Computed properties of La3MoO6 (R-3)

This crystal was modelled from Y3MoO6 (R-3) by replacing Y by La.

Method
The geometry is from r2SCAN (our DFT code, 500 eV cutoff) under symmetry constraints. Values from the hybrid HSE06 (our DFT code) and PBEsol (our DFT code) follow a separate relaxation.

Computing times, on virtual CPUs of a shared Intel Xeon server
Method | k-points | One run
r2SCAN (our DFT code) | 3×3×3 | 95 s on 2 CPUs
PBEsol (our DFT code) | 3×3×3 | 76 s on 2 CPUs
LAK (VASP) | 3×3×3 | not given
HISS (our DFT code) | 3×3×3 | 2.5 min on 4 CPUs
HSE06 (our DFT code) | 3×3×3 | 98 s on 4 CPUs
PBEsol+DMFT (w2dynamics) | 6×6×6 | not given
One run is the wall time to compute the 20-atom cell from scratch, at fixed geometry with those k-points, plus any analysis of its bands, orbitals and charges, which differs between methods. Semilocal runs correct the energies, forces and stresses of HISS (our DFT code) and HSE06 (our DFT code) for a coarse k-mesh, and a single run's time leaves them out. DMFT's k-points and times are for primitive cells, which can have fewer atoms, and one run covers its bands and all the iterations of its loop.

The HSE06 k-mesh is coarse, which can put its gap about 0.05 eV off. Bulk La3MoO6 was computed with parallel spins. At its relaxed geometry under PBEsol, one antiparallel start ends about 25 meV per magnetic atom lower, so the moment, gap and stability given are not the ground state's.

Properties
Property | r2SCAN | HSE06 | PBEsol
Band gap (eV) | 1.26 | 2.54 | 0.05
Formation energy (eV/atom) | −3.189 | −3.059 | −2.941
Spin moment per atom (μB) | 0.30 | 0.30 | 0.30
Volume per atom (Å³) | 16.29 | 16.26 | 15.74

In r2SCAN the valence edge is mainly Mo d; the conduction edge is mainly Mo d and La d. The hybrid HISS in our DFT code disagrees on the band gap, giving 3.44 eV. Dynamical mean-field theory (PBEsol+DMFT in w2dynamics; U = 3.7 eV and J = 0.53 eV on Mo d; a static U of 8 eV on O p; no 4f states) describes the paramagnet at 600 K. Such results depend on U and J, and a gap is typically 0.6 eV off. The paramagnet is an insulator, whose states are 75% Mo d just below the gap and 60% just above. It has a gap of about 1.5 eV and unscreened d moments of up to 2.8 μB.

Stability
At 0 K, r2SCAN finds no imaginary vibration at the zone centre.

Structure
The crystal is trigonal (R-3). Its primitive cell in extended XYZ format, in Å:
20
Lattice="5.0774 2.9314 3.6477 -5.0774 2.9314 3.6477 0 -5.8628 3.6477" pbc="T T T"
O -0.68 1.793 4.418
O 0.68 -1.793 6.525
O -1.213 -1.485 4.418
O 1.213 1.485 6.525
O 1.893 -0.308 4.418
O -1.893 0.308 6.525
O 4.414 -1.283 6.129
O -4.414 1.283 4.814
O -1.096 4.464 6.129
O 1.096 -4.464 4.814
O -3.318 -3.182 6.129
O 3.318 3.182 4.814
La -0.918 -3.511 5.774
La 0.918 3.511 5.169
La 3.5 0.961 5.774
La -3.5 -0.961 5.169
La -2.582 2.55 5.774
La 2.582 -2.55 5.169
Mo 0 0 0
Mo 0 0 5.472